Orthorhombic InGa5NPBi4 from first principles

InGa5NPBi4 was built from In6NPSb4 (Pmm2; itself made from InSb by substitution) by replacing 83.3% of the In by Ga in an ordered pattern, then replacing Sb by Bi.

How was it computed?
Our DFT code relaxed the cell in r2SCAN, with our DFT code's soft PAW datasets, plane waves to 500 eV, Gaussian smearing of 0.1 eV. A copy was also relaxed with PBEsol (our DFT code), the machine-learned potential MACE-MPA-0 and SG4 (VASP).

Computing times, on virtual CPUs of a shared AMD EPYC server
Method | k-points | One run
r2SCAN (our DFT code) | 7×3×5 | 2.1 min on 1 CPU
PBEsol (our DFT code) | 7×3×5 | 94 s on 1 CPU
SG4 (VASP) | 7×3×5 | not given
r2SCAN+D3(BJ) (VASP) | 7×3×5 | not given
HSE06 (our DFT code) | 7×3×5 | 1.7 min on 8 CPUs
MACE-MPA-0 | n/a | under 1 s on 1 CPU
One run is the wall time to compute the 12-atom cell from scratch, at fixed geometry with those k-points, plus any analysis of its bands, orbitals and charges, which differs between methods.

The formation energy's elemental references include orthorhombic P. SG4 is a GGA for solids, built on the semiclassical atom's expansion to fourth order. The density of states is a broadened average over interpolated bands, and can be 20% or more from the value at the Fermi level itself.

Where are the atoms?
The crystal is orthorhombic (Pmm2). Its primitive cell in POSCAR format:
InGa5NPBi4
1.0
4.2066 0 0
0 12.6352 0
0 0 5.9533
N P Ga In Bi
1 1 5 1 4
Direct
0.5 0.5 0.2844
0 0 0.7334
0 0.8503 0.9649
0.5 0 0.5218
0 0.1497 0.9649
0.5 0.3725 0.4672
0.5 0.6275 0.4672
0 0.5 0.1042
0.5 0.8248 0.2461
0.5 0.1752 0.2461
0 0.3393 0.7499
0 0.6607 0.7499

What is known of its stability?
At 0 K, r2SCAN finds no imaginary vibration at the zone centre.

What does the calculation predict?
Property | r2SCAN | PBEsol | MACE-MPA-0 | SG4
Formation energy (eV/atom) | −0.041 | 0.026 | −0.030 | 0.065
Volume per atom (Å³) | 26.37 | 26.08 | 26.75 | 25.91
Bulk modulus (GPa) | n/a | 53 | 48 | n/a
Density of states within 0.4 eV of E_F (states/eV per atom) | 0.12 | 0.15 | n/a | 0.15
Shear modulus (GPa) | n/a | 24 | 19 | n/a
Debye temperature from elasticity (K) | n/a | 207 | 183 | n/a
Highest phonon at Γ (cm⁻¹) | 571 | 558 | 440 | n/a

It has no band gap in r2SCAN. It has none in HSE06 either.